Relaxed structures: InGaSeTe

Biaxial strain was applied to InGaSeTe in the (001) plane. Positive strain is tensile. Indices refer to the conventional cell of the ordered crystal (Ima2). On the tetragonal axes of the simpler crystal in which Se and Te aren't told apart, (001) is of the type {100}. The atoms and the rest of the lattice relaxed, so that the only stress is the imposed one.

InGaSeTe (Ima2), -1% biaxial strain in the (001) plane, relaxed in PBEsol (VASP):
{"group": "Ima2", "cell": {"a": 6.388, "b": 8.055, "c": 8.176}, "sites": [["Ga", "4a", 0, 0, 0.7425], ["In", "4a", 0, 0, 0.2465], ["Se", "4b", 0.25, 0.1616, 0.583], ["Te", "4b", 0.25, 0.6829, 0.4279]]}

InGaSeTe (Ima2), +1% biaxial strain in the (001) plane, relaxed in PBEsol (VASP):
{"group": "Ima2", "cell": {"a": 6.517, "b": 8.218, "c": 8.051}, "sites": [["Ga", "4a", 0, 0, 0.7416], ["In", "4a", 0, 0, 0.2495], ["Se", "4b", 0.25, 0.1588, 0.5828], ["Te", "4b", 0.25, 0.6802, 0.4261]]}

InGaSeTe (Ima2), +2% biaxial strain in the (001) plane, relaxed in PBEsol (VASP):
{"group": "Ima2", "cell": {"a": 6.581, "b": 8.299, "c": 7.996}, "sites": [["Ga", "4a", 0, 0, 0.7414], ["In", "4a", 0, 0, 0.2507], ["Se", "4b", 0.25, 0.1572, 0.5828], ["Te", "4b", 0.25, 0.6789, 0.4251]]}

InGaSeTe (Ima2), +2% biaxial strain in the (001) plane, other dimensions held, relaxed in PBEsol (VASP):
{"group": "Ima2", "cell": {"a": 6.581, "b": 8.299, "c": 8.111}, "sites": [["Ga", "4a", 0, 0, 0.742], ["In", "4a", 0, 0, 0.2496], ["Se", "4b", 0.25, 0.156, 0.5846], ["Te", "4b", 0.25, 0.6789, 0.4239]]}
